Magnetic moments of Er3Ni6Si2 (Im-3m)

The starting structure is Materials Project mp-1192164.

VASP relaxed the atoms and the lattice in PBE, with PBE PAW potentials (Si, Ni_pv, Er_3), a 520 eV cutoff, Gaussian smearing of 0.1 eV and 4×4×4 k-points along the computed cell's own vectors. The spins are collinear and spin–orbit coupling is left out, so no moment has an orbital part. An atom's moment is the part within a sphere round it, so the atoms' moments needn't add up to the cell's.

Computing times, on virtual CPUs of a shared server
Method | k-points | Work | Runs | Total CPU time
PBE (VASP) | 4×4×4 | 1 cell of 22 atoms, relaxed | 4 | 3.1 h
A total includes any relaxation, mostly from another method's geometry, and further runs for band edges, spin states, other properties or references, whose cells and meshes can differ.

The 4f electrons of Er are frozen in the core, as in Er³⁺, so no computed moment includes theirs. By Hund's rules the free ion has 9 μB, from spin and orbit together, and a crystal's field can lower that. The PBE formation energy is against the pure elements, each relaxed by the same method, and has no fitted corrections. In a test on known compounds, such values lay typically 0.05 eV per atom from measured enthalpies, and over 0.18 in one case of ten. It doesn't show whether the crystal is stable against other compounds.

The crystal is cubic, Im-3m (No. 229), with a = 8.710 Å. These and the sites are of the conventional cell, and the computed one has 22 atoms.

Element | Site | Position | Spin moment in PBE, without the 4f electrons of Er (μB)
Si | 8c | 1/4, 1/4, 1/4 | 0.00
Ni | 24h | 0, 0.3301, 0.3301 | 0.00
Er | 12e | 0, 0, 0.2862 | 0.00

Property | Method and value
Net spin moment of the 22-atom cell, without the 4f electrons of Er | PBE gives 0.00 μB
Formation energy | PBE gives −0.684 eV/atom
Volume | PBE gives 15.02 Å³ per atom

In PBE the state given has no atom with a moment of 0.1 μB or more, and no gap or one of under 0.1 eV. Its spins started with sizes of 1.5 μB on Ni. The crystal was first relaxed from a start with parallel spins, and two other patterns of signs were then tried at that geometry. Both ended with much the same moments as the first. An order that wasn't tried may lie lower. The relaxation kept the symmetry of the atoms and their starting spins. Any distortions of under 0.02 Å were then averaged out.